Relaxed structures: Zr8CO3

One point defect at a time was put into Zr8CO3: Zr vacancy (site 1 of 3); C interstitial. The perfect cell has 36 atoms. Its lattice was held, and the atoms relaxed.

A neutral Zr vacancy (site 1 of 3) in Zr8CO3 (C2/m), 36-atom cell, relaxed in r2SCAN:
35
Lattice="-5.2285 0 5.7031 5.2496 0 5.7039 -5.239 9.8772 -0.0004" pbc="T T T"
Zr -3.971 8.281 0.958
Zr -1.351 3.27 1.95
O 0.075 1.759 2.888
O -0.007 4.923 2.857
O -5.246 4.954 2.856
O -5.164 8.118 2.888
Zr 1.336 0 3.755
Zr -3.869 3.291 3.818
Zr 1.369 3.301 3.853
Zr -3.87 6.577 3.853
Zr -1.285 1.698 4.722
Zr -6.524 8.179 4.722
Zr -1.279 4.927 4.778
Zr -6.518 4.95 4.777
Zr -1.301 8.293 4.75
O -0.026 0 5.577
O -5.237 3.266 5.733
C 0.007 3.287 5.709
C -5.232 6.59 5.709
O 0.002 6.612 5.734
Zr 1.272 1.659 6.626
Zr -3.967 8.218 6.626
Zr -3.961 1.596 6.661
Zr 1.322 4.923 6.657
Zr -3.917 4.954 6.656
Zr -1.334 0 7.565
Zr -1.319 3.286 7.578
Zr -6.558 6.591 7.577
Zr -1.34 6.607 7.654
O -0.019 1.68 8.588
O -5.258 8.197 8.588
Zr 1.324 0 9.487
Zr -3.858 6.586 9.521
Zr -1.291 1.584 10.454
C 0.086 0 11.312

A neutral Zr vacancy (site 1 of 3) in Zr8CO3 (C2/m), 36-atom cell, relaxed in PBEsol:
35
Lattice="-5.1585 0 5.6651 5.1806 0 5.6671 -5.1696 9.8144 -0.001" pbc="T T T"
Zr -3.928 8.225 0.95
Zr -1.291 3.246 1.931
O -5.174 4.925 2.838
O -0.005 4.89 2.839
O 0.068 1.723 2.868
O -5.101 8.092 2.867
Zr 1.282 0 3.73
Zr -3.855 3.269 3.79
Zr 1.334 3.281 3.826
Zr -3.835 6.534 3.825
Zr -1.255 1.676 4.686
Zr -6.425 4.917 4.745
Zr -1.256 4.897 4.746
Zr -6.424 8.139 4.685
Zr -1.27 8.235 4.717
O -0.014 0 5.571
O -5.167 3.247 5.69
C 0.006 3.264 5.672
C -5.163 6.551 5.671
O 0.002 6.568 5.691
Zr -3.917 1.589 6.616
Zr 1.254 1.647 6.584
Zr -3.882 4.919 6.612
Zr 1.288 4.895 6.613
Zr -3.915 8.168 6.583
Zr -1.289 0 7.516
Zr -1.282 3.267 7.535
Zr -6.452 6.548 7.534
Zr -1.28 6.569 7.597
O -0.011 1.655 8.525
O -5.18 8.159 8.524
Zr 1.307 0 9.426
Zr -3.844 6.545 9.456
Zr -1.259 1.579 10.383
C 0.067 0 11.258

A neutral C interstitial in Zr8CO3 (C2/m), 36-atom cell, relaxed in r2SCAN:
37
Lattice="-5.2285 0 5.7031 5.2496 0 5.7039 -5.239 9.8772 -0.0004" pbc="T T T"
Zr -3.935 8.242 0.938
Zr -1.375 3.295 1.907
Zr -6.566 9.873 1.868
O -5.222 4.95 2.84
O -0.142 1.649 2.861
O -0.007 4.95 2.863
O -5.247 8.225 2.86
Zr 1.323 0.038 3.779
Zr -3.853 3.295 3.796
Zr 1.3 3.271 3.786
Zr -3.911 6.585 3.825
Zr -1.313 1.67 4.767
Zr -1.304 4.912 4.771
Zr -6.534 4.966 4.763
Zr -6.544 8.203 4.766
Zr -1.293 8.242 4.765
O -5.228 3.283 5.703
C 0.011 3.291 5.704
C -5.228 6.584 5.703
O 0.011 6.598 5.704
O -5.228 9.855 5.703
C 0.011 9.866 5.704
Zr 1.334 1.67 6.64
Zr 1.325 4.912 6.636
Zr -3.923 4.966 6.643
Zr -3.913 8.203 6.64
Zr -3.944 1.646 6.669
Zr -1.302 0.038 7.628
Zr -1.279 3.271 7.621
Zr -6.546 6.585 7.582
Zr -1.352 6.582 7.613
O 0.163 1.649 8.546
O -5.21 8.225 8.546
C -2.604 1.634 8.555
Zr -3.855 6.582 9.498
Zr -3.891 9.873 9.538
Zr -1.263 1.646 10.441

A neutral C interstitial in Zr8CO3 (C2/m), 36-atom cell, relaxed in PBEsol:
37
Lattice="-5.1585 0 5.6651 5.1806 0 5.6671 -5.1696 9.8144 -0.001" pbc="T T T"
Zr -3.892 8.187 0.934
Zr -1.329 3.279 1.89
Zr -6.463 9.807 1.857
O -0.15 1.639 2.843
O -5.153 4.916 2.824
O -0.005 4.916 2.842
O -5.177 8.177 2.843
Zr 1.275 0.037 3.755
Zr 1.266 3.25 3.754
Zr -3.83 3.279 3.775
Zr -3.877 6.547 3.793
Zr -1.288 1.658 4.739
Zr -6.438 4.928 4.727
Zr -1.275 4.887 4.74
Zr -6.448 8.15 4.736
Zr -1.266 8.187 4.732
O -5.158 3.263 5.665
C 0.011 3.27 5.666
C -5.158 6.537 5.665
O 0.011 6.56 5.666
O -5.159 9.793 5.665
C 0.011 9.805 5.666
Zr -3.902 1.638 6.632
Zr 1.311 1.658 6.593
Zr -3.879 4.928 6.604
Zr 1.297 4.887 6.593
Zr -3.869 8.15 6.594
Zr -6.44 6.547 7.537
Zr -1.252 0.037 7.577
Zr -1.244 3.25 7.578
Zr -1.299 6.541 7.564
C -2.568 1.617 8.499
O 0.172 1.639 8.489
O -5.14 8.177 8.487
Zr -3.837 6.541 9.434
Zr -3.854 9.807 9.473
Zr -1.234 1.638 10.365
